Relaxed structures: ScTaGaAl

Films of ScTaGaAl with (110) faces were cut to different thicknesses. Each has the bulk's composition, and bare surfaces. Indices refer to the conventional cell of the ordered crystal (Pmm2). The in-plane lattice was held at the bulk's, and all atoms relaxed.

The (110) surface of ScTaGaAl (Pmm2), 4.7 Å film, relaxed in PBEsol (VASP):
8
Lattice="5.8449 0 0 0 4.9595 0 0 0 15.3561" pbc="T T F"
Sc 1.44 0.733 6.335
Al 2.974 3.186 6.487
Ga 5.832 3.18 6.501
Ta 4.366 0.725 6.682
Ta 4.366 4.078 8.674
Al 2.974 1.617 8.869
Ga 5.832 1.622 8.855
Sc 1.44 4.069 9.021

The (110) surface of ScTaGaAl (Pmm2), 7.1 Å film, relaxed in PBEsol (VASP):
12
Lattice="5.8449 0 0 0 4.9595 0 0 0 17.7121" pbc="T T F"
Sc 1.44 0.897 6.285
Al 3.063 3.336 6.384
Ga 5.738 3.333 6.389
Ta 4.386 0.903 6.819
Ga 0.135 1.549 8.856
Al 2.81 1.549 8.856
Sc 1.431 4.028 8.856
Ta 4.364 4.028 8.856
Ta 4.386 2.194 10.893
Al 3.063 4.721 11.328
Ga 5.738 4.723 11.324
Sc 1.44 2.2 11.427

The (110) surface of ScTaGaAl (Pmm2), 9.4 Å film, relaxed in PBEsol (VASP):
16
Lattice="5.8449 0 0 0 4.9595 0 0 0 20.0682" pbc="T T F"
Al 3.103 3.491 6.234
Ga 5.701 3.507 6.25
Sc 1.443 1.062 6.379
Ta 4.39 1.016 6.759
Sc 1.434 3.982 8.717
Ta 4.369 3.968 8.798
Al 2.962 1.52 8.968
Ga 5.822 1.518 8.978
Al 2.962 4.831 11.1
Ga 5.822 4.833 11.09
Ta 4.369 2.383 11.27
Sc 1.434 2.369 11.351
Ta 4.39 0.375 13.309
Sc 1.443 0.33 13.689
Ga 5.701 2.844 13.818
Al 3.103 2.86 13.834
